Relaxed structures: Nb3Al

In Nb3Al, every Nb atom was replaced by Ti or Hf. Each began in the structure of Nb3Al, and the atoms and the lattice relaxed within its symmetry.

Nb3Al (Pm-3n), relaxed in SG4 (VASP):
{"group": "Pm-3n", "cell": {"a": 5.144}, "sites": [["Al", "2a", 0, 0, 0], ["Nb", "6c", 0, 0.5, 0.25]]}

Nb3Al (Pm-3n), relaxed in r2SCAN+D3(BJ)-ATM (our DFT code):
{"group": "Pm-3n", "cell": {"a": 5.166}, "sites": [["Al", "2a", 0, 0, 0], ["Nb", "6c", 0, 0.5, 0.25]]}

Ti3Al (Pm-3n), relaxed in r2SCAN (our DFT code):
{"group": "Pm-3n", "cell": {"a": 5.108}, "sites": [["Al", "2a", 0, 0, 0], ["Ti", "6c", 0, 0.5, 0.25]]}

Ti3Al (Pm-3n), relaxed in PBEsol (our DFT code):
{"group": "Pm-3n", "cell": {"a": 5.061}, "sites": [["Al", "2a", 0, 0, 0], ["Ti", "6c", 0, 0.5, 0.25]]}

Ti3Al (Pm-3n), relaxed in LDA (VASP):
{"group": "Pm-3n", "cell": {"a": 5.004}, "sites": [["Al", "2a", 0, 0, 0], ["Ti", "6c", 0, 0.5, 0.25]]}

Ti3Al (Pm-3n), relaxed in SG4 (VASP):
{"group": "Pm-3n", "cell": {"a": 5.067}, "sites": [["Al", "2a", 0, 0, 0], ["Ti", "6c", 0, 0.5, 0.25]]}

Ti3Al (Pm-3n), relaxed in r2SCAN+D3(BJ)-ATM (our DFT code):
{"group": "Pm-3n", "cell": {"a": 5.084}, "sites": [["Al", "2a", 0, 0, 0], ["Ti", "6c", 0, 0.5, 0.25]]}

Ti3Al (Pm-3n), relaxed in HSE06 (our DFT code):
{"group": "Pm-3n", "cell": {"a": 5.106}, "sites": [["Al", "2a", 0, 0, 0], ["Ti", "6c", 0, 0.5, 0.25]]}

Hf3Al (Pm-3n), relaxed in PBEsol (our DFT code):
{"group": "Pm-3n", "cell": {"a": 5.423}, "sites": [["Al", "2a", 0, 0, 0], ["Hf", "6c", 0, 0.5, 0.25]]}

Hf3Al (Pm-3n), relaxed in LDA (VASP):
{"group": "Pm-3n", "cell": {"a": 5.369}, "sites": [["Al", "2a", 0, 0, 0], ["Hf", "6c", 0, 0.5, 0.25]]}

Hf3Al (Pm-3n), relaxed in SG4 (VASP):
{"group": "Pm-3n", "cell": {"a": 5.433}, "sites": [["Al", "2a", 0, 0, 0], ["Hf", "6c", 0, 0.5, 0.25]]}

Hf3Al (Pm-3n), relaxed in r2SCAN+D3(BJ)-ATM (our DFT code):
{"group": "Pm-3n", "cell": {"a": 5.453}, "sites": [["Al", "2a", 0, 0, 0], ["Hf", "6c", 0, 0.5, 0.25]]}

Hf3Al (Pm-3n), relaxed in HSE06 (our DFT code):
{"group": "Pm-3n", "cell": {"a": 5.504}, "sites": [["Al", "2a", 0, 0, 0], ["Hf", "6c", 0, 0.5, 0.25]]}

Hf3Al (Pm-3n), relaxed in AM05 (SIESTA):
{"group": "Pm-3n", "cell": {"a": 5.425}, "sites": [["Al", "2a", 0, 0, 0], ["Hf", "6c", 0, 0.5, 0.25]]}

Hf3Al (Pm-3n), held on the lattice of Nb3Al, relaxed in r2SCAN (our DFT code):
{"group": "Pm-3n", "cell": {"a": 5.184}, "sites": [["Al", "2a", 0, 0, 0], ["Hf", "6c", 0, 0.5, 0.25]]}

Hf3Al (Pm-3n), held on the lattice of Nb3Al, relaxed in PBEsol (our DFT code):
{"group": "Pm-3n", "cell": {"a": 5.144}, "sites": [["Al", "2a", 0, 0, 0], ["Hf", "6c", 0, 0.5, 0.25]]}

Hf3Al (Pm-3n), held on the lattice of Nb3Al, relaxed in LDA (VASP):
{"group": "Pm-3n", "cell": {"a": 5.108}, "sites": [["Al", "2a", 0, 0, 0], ["Hf", "6c", 0, 0.5, 0.25]]}

Hf3Al (Pm-3n), held on the lattice of Nb3Al, relaxed in SG4 (VASP):
{"group": "Pm-3n", "cell": {"a": 5.143}, "sites": [["Al", "2a", 0, 0, 0], ["Hf", "6c", 0, 0.5, 0.25]]}

Hf3Al (Pm-3n), held on the lattice of Nb3Al, relaxed in r2SCAN+D3(BJ)-ATM (our DFT code):
{"group": "Pm-3n", "cell": {"a": 5.166}, "sites": [["Al", "2a", 0, 0, 0], ["Hf", "6c", 0, 0.5, 0.25]]}

Hf3Al (Pm-3n), held on the lattice of Nb3Al, relaxed in HSE06 (our DFT code):
{"group": "Pm-3n", "cell": {"a": 5.165}, "sites": [["Al", "2a", 0, 0, 0], ["Hf", "6c", 0, 0.5, 0.25]]}
